Relaxed structures: HfTa2C3

In strained HfTa2C3, one C atom in 15 (site 1 of 2) was replaced by B or Si. All runs used one cell of 30 atoms, in which the atoms and the lattice normal to the strained plane relaxed.

HfTa2C3 (Immm), under -1.5% of biaxial strain in the (001) plane ({110} on the underlying cubic axes), relaxed in LDA:
{"group": "Immm", "cell": {"a": 3.104, "b": 4.395, "c": 9.55}, "sites": [["C", "2b", 0, 0.5, 0.5], ["C", "4j", 0, 0.5, 0.17], ["Hf", "2c", 0, 0, 0.5], ["Ta", "4i", 0, 0, 0.1658]]}

B substituting for C (site 1 of 2) in HfTa2C3 (Immm), under -1.5% of biaxial strain in the (001) plane ({110} on the underlying cubic axes), 1 in 15, relaxed in LDA:
30
Lattice="4.6555 2.1976 -4.7891 -4.6555 -2.1976 -4.7891 -6.2073 4.3953 0" pbc="T T T"
Ta -6.207 4.388 -7.99
C -3.103 2.206 -7.948
C -4.658 0.004 -6.415
C -1.553 0.003 -6.42
Ta -7.747 2.195 -6.365
Ta -4.656 2.197 -6.375
Ta -1.552 2.198 -6.373
Ta 1.553 2.198 -6.375
C -4.655 4.395 -6.425
C -1.551 4.392 -6.42
Hf -6.207 0 -4.793
Hf -3.104 -0.001 -4.791
Hf -0.015 0.002 -4.806
C -9.311 2.198 -4.782
C -6.205 2.196 -4.787
C -3.103 2.195 -4.791
C -0.001 2.201 -4.791
C 3.102 2.199 -4.787
Hf -3.089 4.393 -4.806
Hf 0 4.397 -4.791
C -4.656 -0.009 -3.158
C -1.559 0 -3.161
Ta -7.76 2.205 -3.201
Ta -4.65 2.182 -3.2
Ta -1.552 2.198 -3.203
Ta 1.546 2.214 -3.2
B -4.655 4.395 -3.157
C -1.545 4.395 -3.161
Ta -0.012 0.003 -1.576
C -3.101 2.194 -1.626

Si substituting for C (site 1 of 2) in HfTa2C3 (Immm), under -1.5% of biaxial strain in the (001) plane ({110} on the underlying cubic axes), 1 in 15, relaxed in LDA:
30
Lattice="4.6555 2.1976 -4.8567 -4.6555 -2.1976 -4.8567 -6.2073 4.3953 0" pbc="T T T"
C -3.109 2.25 -8.065
Ta -6.205 4.383 -8.1
C -4.665 0.009 -6.502
C -1.571 0.001 -6.529
Ta -4.651 2.19 -6.471
Ta -1.552 2.198 -6.463
Ta 1.547 2.205 -6.471
C -4.655 4.395 -6.52
C -1.533 4.394 -6.529
Ta -7.649 2.178 -6.35
Hf -0.076 0.017 -4.964
Hf -3.028 4.378 -4.964
Hf -6.207 0 -4.857
Hf -3.102 -0.007 -4.866
C -3.093 2.185 -4.863
C -0.01 2.21 -4.863
Hf -0.002 4.402 -4.866
C -9.311 2.198 -4.842
C -6.173 2.199 -4.829
C 3.07 2.197 -4.829
Ta -4.649 2.043 -3.261
Ta 1.546 2.352 -3.261
C -4.65 -0.052 -3.209
C -1.553 0.007 -3.205
Ta -7.762 2.21 -3.243
Ta -1.552 2.198 -3.244
Si -4.655 4.395 -3.193
C -1.551 4.388 -3.205
C -3.094 2.189 -1.645
Ta -0.11 0.02 -1.493
